Tetragonal IrNi2 from first principles

IrNi2 was derived from IrCo2 (I4/mcm; itself made from Al2Cu by substitution) by replacing Co by Ni.

How was it computed?
Structure relaxed by PBE in the program VASP. Also run on that structure: r2SCAN (VASP). Relaxed separately: the machine-learned potential PET-OMat-S.

Computing times, on virtual CPUs of a shared server
Method | k-points | One run
PBE (VASP) | 10×10×10 | 2.8 min on 6 CPUs
r2SCAN (VASP) | 10×10×10 | 6.1 min on 16 CPUs
PET-OMat-S | n/a | under 1 s on 1 CPU
One run is the wall time to compute the 6-atom cell from scratch, at fixed geometry with those k-points, plus any analysis of its bands, orbitals and charges, which differs between methods.

A machine-learned potential finds that this structure, once disturbed, distorts and gains at least 350 meV per atom. The density of states is a broadened average over interpolated bands, and can be 20% or more from the value at the Fermi level itself. Bulk IrNi2 was computed with parallel spins. At its relaxed geometry under PBE, one antiparallel start ends within 15 meV per magnetic atom, so the true order is left open.

What does the calculation predict?
Formation energy (eV/atom): PBE gives 0.364, PET-OMat-S gives 0.372
Spin moment per atom (μB): PBE gives 0.32, r2SCAN gives 0.64
Volume per atom (Å³): PBE gives 13.53, PET-OMat-S gives 13.48
Density of states within 0.4 eV of E_F (states/eV per atom): PBE gives 1.65, r2SCAN gives 1.32

It has no band gap in PBE, and the states at the Fermi level are mainly Ni d and Ir d.

What is known of its stability?
At 0 K, PET-OMat-S finds it unstable, with imaginary vibration at the zone centre (down to 73i cm⁻¹). In PBE it is unstable against its elements.

Where are the atoms?
The crystal is tetragonal, I4/mcm (No. 140), with a = 5.680 Å, c = 5.032 Å. Its sites are Ni 8h (0.355, 0.145, 0); Ir 4a (0, 0, 1/4).